Relaxed structures: Ta5NbN6

Hydrostatic pressure was applied to Ta5NbN6. The atoms and the lattice relaxed at each pressure.

Ta5NbN6 (R3), at 3 GPa, relaxed in PBEsol (VASP):
{"group": "R3", "cell": {"a": 5.392, "c": 18.11}, "sites": [["N", "3a", 0, 0, 0.2133], ["N", "3a", 0, 0, 0.5492], ["N", "3a", 0, 0, 0.8817], ["N", "9b", 0.0026, 0.6679, 0.7152], ["Nb", "3a", 0, 0, 0.3219], ["Ta", "3a", 0, 0, 0.6578], ["Ta", "3a", 0, 0, 0.9903], ["Ta", "9b", 0.0007, 0.6659, 0.1568]]}

Ta5NbN6 (R3), at 6 GPa, relaxed in PBEsol (VASP):
{"group": "R3", "cell": {"a": 5.364, "c": 18.097}, "sites": [["N", "3a", 0, 0, 0.2135], ["N", "3a", 0, 0, 0.5494], ["N", "3a", 0, 0, 0.8819], ["N", "9b", 0.0021, 0.6672, 0.7152], ["Nb", "3a", 0, 0, 0.3217], ["Ta", "3a", 0, 0, 0.6578], ["Ta", "3a", 0, 0, 0.9902], ["Ta", "9b", 0.0007, 0.6658, 0.1566]]}

Ta5NbN6 (R3), at 9 GPa, relaxed in PBEsol (VASP):
{"group": "R3", "cell": {"a": 5.336, "c": 18.082}, "sites": [["N", "3a", 0, 0, 0.2136], ["N", "3a", 0, 0, 0.5496], ["N", "3a", 0, 0, 0.8822], ["N", "9b", 0.0001, 0.6682, 0.0486], ["Nb", "3a", 0, 0, 0.3215], ["Ta", "3a", 0, 0, 0.6577], ["Ta", "3a", 0, 0, 0.9902], ["Ta", "9b", 0.0006, 0.6656, 0.1565]]}

Ta5NbN6 (R3), at 12 GPa, relaxed in PBEsol (VASP):
{"group": "R3", "cell": {"a": 5.311, "c": 18.067}, "sites": [["N", "3a", 0, 0, 0.2137], ["N", "3a", 0, 0, 0.5497], ["N", "3a", 0, 0, 0.8822], ["N", "9b", 0.0003, 0.6683, 0.0487], ["Nb", "3a", 0, 0, 0.3214], ["Ta", "3a", 0, 0, 0.6577], ["Ta", "3a", 0, 0, 0.9901], ["Ta", "9b", 0.0007, 0.6657, 0.1564]]}
